Orthorhombic CaMn2N3 from first principles

CaMn2N3 was modelled from BaMn2N3 (Cmcm) by replacing Ba by Ca.

Method
We optimised the atoms and lattice with plane-wave r2SCAN in VASP, keeping the symmetry. We then ran TM (VASP) on the result. For comparison we relaxed it with PBEsol (VASP) and the machine-learned potential PET-OMat-S.

Computing times, on virtual CPUs of a shared Intel Xeon server
Method | k-points | One run
r2SCAN (VASP) | 5×5×7 | not given
PBEsol (VASP) | 5×5×7 | not given
TM (VASP) | 5×5×7 | not given
PET-OMat-S | n/a | under 1 s on 1 CPU
PBEsol+DMFT (w2dynamics) | 8×6×6 | 9.1 min on 8 CPUs
One run is the wall time to compute the 12-atom cell from scratch, at fixed geometry with those k-points, plus any analysis of its bands, orbitals and charges, which differs between methods. DMFT's k-points and times are for primitive cells, which can have fewer atoms, and one run covers its bands and all the iterations of its loop.

A machine-learned potential finds that this structure, once disturbed, distorts and gains at least 87 meV per atom. The properties listed below are for a state with no moment on Mn. The formation energy's elemental references include antiferromagnetic fcc Mn. TM is Tao and Mo's meta-GGA, which comes from an expansion of the density matrix. The density of states is a broadened average over interpolated bands, and can be 20% or more from the value at the Fermi level itself. The k-mesh alone can make changes of about 3% in the density of states, so its trend here is hardly resolved.

Properties
Method | Formation energy (eV/atom) | Volume per atom (Å³) | Density of states within 0.4 eV of E_F (states/eV per atom)
r2SCAN | −0.411 | 12.81 | 0.54
PBEsol | −0.551 | 12.51 | 0.59
PET-OMat-S | −0.501 | 12.94 | n/a
TM | n/a | n/a | 0.59

It has no band gap in r2SCAN, and the states at the Fermi level are mainly Mn d. Dynamical mean-field theory (PBEsol+DMFT in w2dynamics; U = 6.8 eV and J = 0.76 eV on Mn d; a static U of 6 eV on N p) describes the paramagnet at 600 K. Such results depend on U and J, and some true Mott insulators stay metals. The paramagnet is a Fermi liquid. It has a mass enhancement of 1.5 and no large unscreened d moment.

Stability
At 0 K, PET-OMat-S finds it unstable, with imaginary vibration at the zone centre (down to 117i cm⁻¹).

Structure
{"space_group": "Cmcm (No. 63)", "abc_angstrom": [7.262, 9.111, 4.647], "angles": [90, 90, 90], "sites": [["N", "4c", 0, 0.4088, 0.25], ["N", "8g", 0.2062, 0.1049, 0.25], ["Mn", "8e", 0.331, 0, 0], ["Ca", "4c", 0, 0.1883, 0.75]]}